Monoclinic HfSi3Ge3C7 from first principles

This crystal was derived from SnSi6C7 (Imm2; itself made from SiC by substitution) by replacing Sn by Hf, then replacing 50% of the Si by Ge in an ordered pattern.

The geometry is from r2SCAN (VASP, 520 eV cutoff) under symmetry constraints. Single-point runs followed with G0W0@r2SCAN (VASP). Values from PBEsol (VASP) follow a separate relaxation.

Computing times, on virtual CPUs of a shared Intel Xeon server
Method | k-points | One run
r2SCAN (VASP) | 9×9×9 | 3.4 min on 16 CPUs
PBEsol (VASP) | 9×9×9 | 3.1 min on 8 CPUs
mBEEF (VASP) | 9×9×9 | 5.6 min on 8 CPUs
mBJ (VASP) | 9×9×9 | 28 min on 6 CPUs
HSE06 (VASP) | 5×5×5 | 91 min on 16 CPUs
G0W0@r2SCAN (VASP) | 4×4×4 | 26 min on 16 CPUs
One run is the wall time to compute the 14-atom cell from scratch, at fixed geometry with those k-points, plus any analysis of its bands, orbitals and charges, which differs between methods.

The G0W0@r2SCAN gap is rough, as its basis and k-mesh aren't fully converged. The formation energy's elemental references include diamond-cubic C.

data_HfSi3Ge3C7
_symmetry_space_group_name_H-M 'Cm'
_symmetry_Int_Tables_number 8
_cell_length_a 23.381
_cell_length_b 3.201
_cell_length_c 4.482
_cell_angle_alpha 90
_cell_angle_beta 101.04
_cell_angle_gamma 90
loop_
_atom_site_label
_atom_site_fract_x
_atom_site_fract_y
_atom_site_fract_z
C1 0.6492 0 0.6664
C2 0.0823 0 0.0755
C3 0.5006 0 0.4533
C4 0.9174 0 0.9128
C5 0.3534 0 0.3744
C6 0.7832 0 0.7719
C7 0.2139 0 0.2284
Si1 0.1486 0 0.9045
Ge1 0.5789 0 0.3256
Ge2 0.4221 0 0.1692
Si2 0.8517 0 0.6064
Ge3 0.2839 0 0.0358
Si3 0.7148 0 0.4692
Hf1 0.9999 0 0.7567

At 0 K, the machine-learned potential PET-OMAD-S finds no imaginary vibration in a supercell of 56 atoms.

Property | r2SCAN | G0W0@r2SCAN | PBEsol
Band gap (eV) | 1.82 | 2.16 | 1.47
Formation energy (eV/atom) | 0.000 | n/a | 0.091
Volume per atom (Å³) | 11.76 | n/a | 11.71
Harmonic-mean electron mass (m_e) | 0.431 | n/a | n/a

In r2SCAN the gap is direct; the valence edge is mainly C p. The tight-binding model GFN1-xTB disagrees on the harmonic-mean electron mass, giving 0.777 m_e.